Monoclinic Cs2Rb2Cu2PAs from first principles

Cs2Rb2Cu2PAs was built from Cs4Ag2PAs (Amm2) by replacing 50% of the Cs by Rb in an ordered pattern, then replacing Ag by Cu.

r2SCAN: meta-GGA DFT (VASP), gave the structure
HSE06: hybrid DFT (VASP), at the r2SCAN geometry
PBEsol: plane-wave DFT (GPAW), relaxed for itself
PET-OMat-S: machine-learned potential, relaxed for itself

Computing times, on virtual CPUs of a shared AMD EPYC server
Method | k-points | One run
r2SCAN (VASP) | 6×6×6 | not given
r2SCAN (GPAW) | 6×6×6 | 8.6 min on 8 CPUs
PBEsol (GPAW) | 6×6×6 | 3.1 min on 8 CPUs
OFR2 (VASP) | 6×6×6 | not given
HSE06 (VASP) | 3×3×3 | not given
PET-OMat-S | n/a | under 1 s on 1 CPU
One run is the wall time to compute the 8-atom cell from scratch, at fixed geometry with those k-points, plus any analysis of its bands, orbitals and charges, which differs between methods.

The formation energy's elemental references include orthorhombic P.

The crystal is monoclinic (Pm). Its primitive cell in extended XYZ format, in Å:
8
Lattice="0 0 6.2119 -7.1305 0.0369 0 2.2036 -5.8009 0" pbc="T T T"
P -4.548 -4.792 3.106
As -1.914 -2.775 0
Cu -3.247 -3.765 1.646
Cu -3.247 -3.765 4.565
Rb 0.951 -4.976 0
Rb -0.166 -2.547 3.106
Cs -5.364 -1.137 0
Cs -3.198 -0.498 3.106

At 0 K, PET-OMat-S finds no imaginary vibration in a supercell of 64 atoms.

Band gap (eV): r2SCAN gives 1.07, HSE06 gives 1.62, PBEsol gives 0.84
Formation energy (eV/atom): r2SCAN gives −0.415, PBEsol gives −0.295, PET-OMat-S gives −0.300
Volume per atom (Å³): r2SCAN gives 32.06, PBEsol gives 30.82, PET-OMat-S gives 33.14
Bulk modulus (GPa): PET-OMat-S gives 16
Harmonic-mean electron mass (m_e): r2SCAN gives 0.400, PBEsol gives 0.385
Harmonic-mean hole mass (m_e): r2SCAN gives 1.17, PBEsol gives 1.11

In r2SCAN the gap is indirect.